Relaxed structures: Li4In2GaAs

A uniaxial stress strained Li4In2GaAs along [11-20]. Positive strain is tensile. Indices refer to the conventional cell of the ordered crystal (R-3m). The atoms and the rest of the lattice relaxed, so that the only stress is the imposed one.

Li4In2GaAs (R-3m), -0.8% uniaxial strain along [11-20], relaxed in PBEsol (GPAW):
{"group": "C2/m", "cell": {"a": 7.999, "b": 4.554, "c": 8.054, "beta": 110.23}, "sites": [["As", "2a", 0, 0, 0], ["Ga", "2d", 0, 0.5, 0.5], ["In", "4i", 0.2429, 0, 0.72], ["Li", "4i", 0.1143, 0, 0.3536], ["Li", "4i", 0.1312, 0.5, 0.8889]]}

Li4In2GaAs (R-3m), +0.8% uniaxial strain along [11-20], relaxed in PBEsol (GPAW):
{"group": "C2/m", "cell": {"a": 7.915, "b": 4.627, "c": 7.968, "beta": 108.65}, "sites": [["As", "2a", 0, 0, 0], ["Ga", "2d", 0, 0.5, 0.5], ["In", "4i", 0.2379, 0, 0.7197], ["Li", "4i", 0.1203, 0, 0.3529], ["Li", "4i", 0.1287, 0.5, 0.8888]]}

Li4In2GaAs (R-3m), +1.6% uniaxial strain along [11-20], relaxed in PBEsol (GPAW):
{"group": "C2/m", "cell": {"a": 7.883, "b": 4.664, "c": 7.931, "beta": 107.98}, "sites": [["As", "2a", 0, 0, 0], ["Ga", "2d", 0, 0.5, 0.5], ["In", "4i", 0.2357, 0, 0.7193], ["Li", "4i", 0.1228, 0, 0.3522], ["Li", "4i", 0.1277, 0.5, 0.8888]]}

Li4In2GaAs (R-3m), +1.6% uniaxial strain along [11-20], other dimensions held, relaxed in PBEsol (GPAW):
{"group": "C2/m", "cell": {"a": 7.951, "b": 4.664, "c": 8.006, "beta": 109.33}, "sites": [["As", "2a", 0, 0, 0], ["Ga", "2d", 0, 0.5, 0.5], ["In", "4i", 0.2391, 0, 0.7188], ["Li", "4i", 0.1194, 0, 0.3513], ["Li", "4i", 0.1302, 0.5, 0.8888]]}
